Relaxed structures: ZrScTi2Ni8Al4

In ZrScTi2Ni8Al4, every Al atom was replaced by Zn, Ga or In. Each began in the structure of ZrScTi2Ni8Al4, and the atoms and the lattice relaxed within its symmetry.

ZrScTi2Ni8Zn4 (I4/mmm), relaxed in PBEsol (VASP):
{"group": "I4/mmm", "cell": {"a": 5.886, "c": 11.803}, "sites": [["Ni", "16m", 0.2495, 0.2495, 0.1329], ["Sc", "2b", 0, 0, 0.5], ["Ti", "4d", 0, 0.5, 0.25], ["Zn", "4c", 0, 0.5, 0], ["Zn", "4e", 0, 0, 0.2509], ["Zr", "2a", 0, 0, 0]]}

ZrScTi2Ni8Ga4 (I4/mmm), relaxed in PBEsol (VASP):
{"group": "I4/mmm", "cell": {"a": 5.88, "c": 11.927}, "sites": [["Ga", "4c", 0, 0.5, 0], ["Ga", "4e", 0, 0, 0.252], ["Ni", "16m", 0.2484, 0.2484, 0.1338], ["Sc", "2b", 0, 0, 0.5], ["Ti", "4d", 0, 0.5, 0.25], ["Zr", "2a", 0, 0, 0]]}

ZrScTi2Ni8In4 (I4/mmm), relaxed in PBEsol (VASP):
{"group": "I4/mmm", "cell": {"a": 6.117, "c": 12.298}, "sites": [["In", "4c", 0, 0.5, 0], ["In", "4e", 0, 0, 0.2548], ["Ni", "16m", 0.245, 0.245, 0.133], ["Sc", "2b", 0, 0, 0.5], ["Ti", "4d", 0, 0.5, 0.25], ["Zr", "2a", 0, 0, 0]]}

ZrScTi2Ni8In4 (I4/mmm), held on the lattice of ZrScTi2Ni8Al4, relaxed in r2SCAN (VASP):
{"group": "I4/mmm", "cell": {"a": 5.925, "c": 12.008}, "sites": [["In", "4c", 0, 0.5, 0], ["In", "4e", 0, 0, 0.2533], ["Ni", "16m", 0.2472, 0.2472, 0.1317], ["Sc", "2b", 0, 0, 0.5], ["Ti", "4d", 0, 0.5, 0.25], ["Zr", "2a", 0, 0, 0]]}

ZrScTi2Ni8In4 (I4/mmm), held on the lattice of ZrScTi2Ni8Al4, relaxed in PBEsol (VASP):
{"group": "I4/mmm", "cell": {"a": 5.904, "c": 11.952}, "sites": [["In", "4c", 0, 0.5, 0], ["In", "4e", 0, 0, 0.2531], ["Ni", "16m", 0.2475, 0.2475, 0.1315], ["Sc", "2b", 0, 0, 0.5], ["Ti", "4d", 0, 0.5, 0.25], ["Zr", "2a", 0, 0, 0]]}
